Relaxed structures: Sc2ZnPb

A uniaxial stress strained Sc2ZnPb along [100]. Positive strain is tensile. Indices refer to the conventional cell of the ordered crystal (P4/mmm). The atoms and the rest of the lattice relaxed, so that the only stress is the imposed one.

Sc2ZnPb (P4/mmm), +1.5% uniaxial strain along [100], relaxed in PBEsol (VASP):
{"group": "Pmmm", "cell": {"a": 3.442, "b": 3.524, "c": 6.801}, "sites": [["Pb", "1h", 0.5, 0.5, 0.5], ["Sc", "2q", 0, 0, 0.2277], ["Zn", "1f", 0.5, 0.5, 0]]}

Sc2ZnPb (P4/mmm), +3% uniaxial strain along [100], relaxed in PBEsol (VASP):
{"group": "Pmmm", "cell": {"a": 3.414, "b": 3.576, "c": 6.754}, "sites": [["Pb", "1h", 0.5, 0.5, 0.5], ["Sc", "2q", 0, 0, 0.2282], ["Zn", "1f", 0.5, 0.5, 0]]}

Sc2ZnPb (P4/mmm), +4.5% uniaxial strain along [100], relaxed in PBEsol (VASP):
{"group": "Pmmm", "cell": {"a": 3.388, "b": 3.628, "c": 6.699}, "sites": [["Pb", "1h", 0.5, 0.5, 0.5], ["Sc", "2q", 0, 0, 0.2289], ["Zn", "1f", 0.5, 0.5, 0]]}

Sc2ZnPb (P4/mmm), +4.5% uniaxial strain along [100], other dimensions held, relaxed in PBEsol (VASP):
{"group": "Pmmm", "cell": {"a": 3.471, "b": 3.628, "c": 6.837}, "sites": [["Pb", "1h", 0.5, 0.5, 0.5], ["Sc", "2q", 0, 0, 0.2284], ["Zn", "1f", 0.5, 0.5, 0]]}
